Relaxed structures: W4S7Se

A uniaxial stress strained W4S7Se along [1-100]. Positive strain is tensile. The atoms and the rest of the lattice relaxed, so that the only stress is the imposed one.

W4S7Se (P3m1), +0.8% uniaxial strain along [1-100], relaxed in PBE+D3(BJ) (GPAW):
{"group": "Cm", "cell": {"a": 5.53, "b": 3.163, "c": 24.388, "beta": 90.0}, "sites": [["S", "2a", 0.1659, 0.5, 0.443], ["S", "2a", 0.1659, 0.5, 0.8101], ["S", "2a", 0.1659, 0.5, 0.9386], ["S", "2a", 0.3341, 0, 0.5622], ["S", "2a", 0.3341, 0, 0.6907], ["S", "2a", 0.3341, 0, 0.0581], ["S", "2a", 0.3341, 0, 0.1866], ["Se", "2a", 0.1659, 0.5, 0.3082], ["W", "2a", 0.1668, 0.5, 0.6265], ["W", "2a", 0.1669, 0.5, 0.1223], ["W", "2a", 0.3331, 0, 0.8744], ["W", "2a", 0.3332, 0, 0.3793]]}

W4S7Se (P3m1), +1.6% uniaxial strain along [1-100], relaxed in PBE+D3(BJ) (GPAW):
{"group": "Cm", "cell": {"a": 5.574, "b": 3.158, "c": 24.36, "beta": 90.0}, "sites": [["S", "2a", 0.1651, 0.5, 0.443], ["S", "2a", 0.1652, 0.5, 0.8102], ["S", "2a", 0.1652, 0.5, 0.9386], ["S", "2a", 0.3348, 0, 0.5623], ["S", "2a", 0.3348, 0, 0.6906], ["S", "2a", 0.3348, 0, 0.0581], ["S", "2a", 0.3349, 0, 0.1865], ["Se", "2a", 0.1652, 0.5, 0.3083], ["W", "2a", 0.167, 0.5, 0.6265], ["W", "2a", 0.1671, 0.5, 0.1223], ["W", "2a", 0.3329, 0, 0.8744], ["W", "2a", 0.3331, 0, 0.3793]]}

W4S7Se (P3m1), +2.4% uniaxial strain along [1-100], relaxed in PBE+D3(BJ) (GPAW):
{"group": "Cm", "cell": {"a": 5.618, "b": 3.154, "c": 24.332, "beta": 90.0}, "sites": [["S", "2a", 0.164, 0.5, 0.0615], ["S", "2a", 0.164, 0.5, 0.1897], ["S", "2a", 0.1642, 0.5, 0.5571], ["S", "2a", 0.3358, 0, 0.8136], ["S", "2a", 0.3358, 0, 0.9418], ["S", "2a", 0.3359, 0, 0.3095], ["S", "2a", 0.3359, 0, 0.4376], ["Se", "2a", 0.1644, 0.5, 0.6916], ["W", "2a", 0.1675, 0.5, 0.8777], ["W", "2a", 0.1676, 0.5, 0.3735], ["W", "2a", 0.3323, 0, 0.1256], ["W", "2a", 0.3327, 0, 0.6207]]}

W4S7Se (P3m1), +2.4% uniaxial strain along [1-100], other dimensions held, relaxed in PBE+D3(BJ) (GPAW):
{"group": "Cm", "cell": {"a": 5.618, "b": 3.167, "c": 24.408, "beta": 90.0}, "sites": [["S", "2a", 0.1644, 0.5, 0.9382], ["S", "2a", 0.1644, 0.5, 0.8105], ["S", "2a", 0.1645, 0.5, 0.4425], ["S", "2a", 0.3355, 0, 0.0586], ["S", "2a", 0.3355, 0, 0.1863], ["S", "2a", 0.3355, 0, 0.5626], ["S", "2a", 0.3355, 0, 0.6902], ["Se", "2a", 0.1647, 0.5, 0.3086], ["W", "2a", 0.1674, 0.5, 0.1224], ["W", "2a", 0.1675, 0.5, 0.6264], ["W", "2a", 0.3324, 0, 0.8744], ["W", "2a", 0.3328, 0, 0.3792]]}
